Relaxed structures: MoReS2Te2

In MoReS2Te2, every Mo atom was replaced by V, Nb or W. Each began in the structure of MoReS2Te2, and the atoms and the lattice relaxed within its symmetry.

MoReS2Te2 (P-6m2), unstable to distortion according to a learned potential, relaxed in r2SCAN+D3(BJ) (VASP):
{"group": "P-6m2", "cell": {"a": 3.395, "c": 12.995}, "sites": [["Mo", "1e", "2/3", "1/3", 0], ["Re", "1d", "1/3", "2/3", 0.5], ["S", "2i", "2/3", "1/3", 0.3919], ["Te", "2h", "1/3", "2/3", 0.1424]]}

MoReS2Te2 (P-6m2), unstable to distortion according to a learned potential, relaxed in rev-vdW-DF2 (VASP):
{"group": "P-6m2", "cell": {"a": 3.401, "c": 12.947}, "sites": [["Mo", "1e", "2/3", "1/3", 0], ["Re", "1d", "1/3", "2/3", 0.5], ["S", "2i", "2/3", "1/3", 0.3904], ["Te", "2h", "1/3", "2/3", 0.1443]]}

MoReS2Te2 (P-6m2), unstable to distortion according to a learned potential, relaxed in LDA (GPAW):
{"group": "P-6m2", "cell": {"a": 3.339, "c": 12.609}, "sites": [["Mo", "1e", "2/3", "1/3", 0], ["Re", "1d", "1/3", "2/3", 0.5], ["S", "2i", "2/3", "1/3", 0.389], ["Te", "2h", "1/3", "2/3", 0.146]]}

VReS2Te2 (P-6m2), spin-polarized, unstable to distortion according to a learned potential, relaxed in r2SCAN+D3(BJ) (VASP):
{"group": "P-6m2", "cell": {"a": 3.403, "c": 12.894}, "sites": [["Re", "1d", "1/3", "2/3", 0.5], ["S", "2i", "2/3", "1/3", 0.391], ["Te", "2h", "1/3", "2/3", 0.1388], ["V", "1e", "2/3", "1/3", 0]]}

NbReS2Te2 (P-6m2), unstable to distortion according to a learned potential, relaxed in r2SCAN+D3(BJ) (VASP):
{"group": "P-6m2", "cell": {"a": 3.417, "c": 13.147}, "sites": [["Nb", "1e", "2/3", "1/3", 0], ["Re", "1d", "1/3", "2/3", 0.5], ["S", "2i", "2/3", "1/3", 0.3932], ["Te", "2h", "1/3", "2/3", 0.1479]]}

WReS2Te2 (P-6m2), unstable to distortion according to a learned potential, relaxed in r2SCAN+D3(BJ) (VASP):
{"group": "P-6m2", "cell": {"a": 3.396, "c": 12.98}, "sites": [["Re", "1d", "1/3", "2/3", 0.5], ["S", "2i", "2/3", "1/3", 0.3918], ["Te", "2h", "1/3", "2/3", 0.143], ["W", "1e", "2/3", "1/3", 0]]}

WReS2Te2 (P-6m2), unstable to distortion according to a learned potential, relaxed in LDA (GPAW):
{"group": "P-6m2", "cell": {"a": 3.344, "c": 12.613}, "sites": [["Re", "1d", "1/3", "2/3", 0.5], ["S", "2i", "2/3", "1/3", 0.3892], ["Te", "2h", "1/3", "2/3", 0.1468], ["W", "1e", "2/3", "1/3", 0]]}

VReS2Te2 (P-6m2), held on the lattice of MoReS2Te2, spin-polarized, relaxed in r2SCAN+D3(BJ) (VASP):
{"group": "P-6m2", "cell": {"a": 3.395, "c": 12.993}, "sites": [["Re", "1d", "1/3", "2/3", 0.5], ["S", "2i", "2/3", "1/3", 0.3915], ["Te", "2h", "1/3", "2/3", 0.138], ["V", "1e", "2/3", "1/3", 0]]}

VReS2Te2 (P-6m2), held on the lattice of MoReS2Te2, spin-polarized, relaxed in rev-vdW-DF2 (VASP):
{"group": "P-6m2", "cell": {"a": 3.401, "c": 12.946}, "sites": [["Re", "1d", "1/3", "2/3", 0.5], ["S", "2i", "2/3", "1/3", 0.3899], ["Te", "2h", "1/3", "2/3", 0.1399], ["V", "1e", "2/3", "1/3", 0]]}
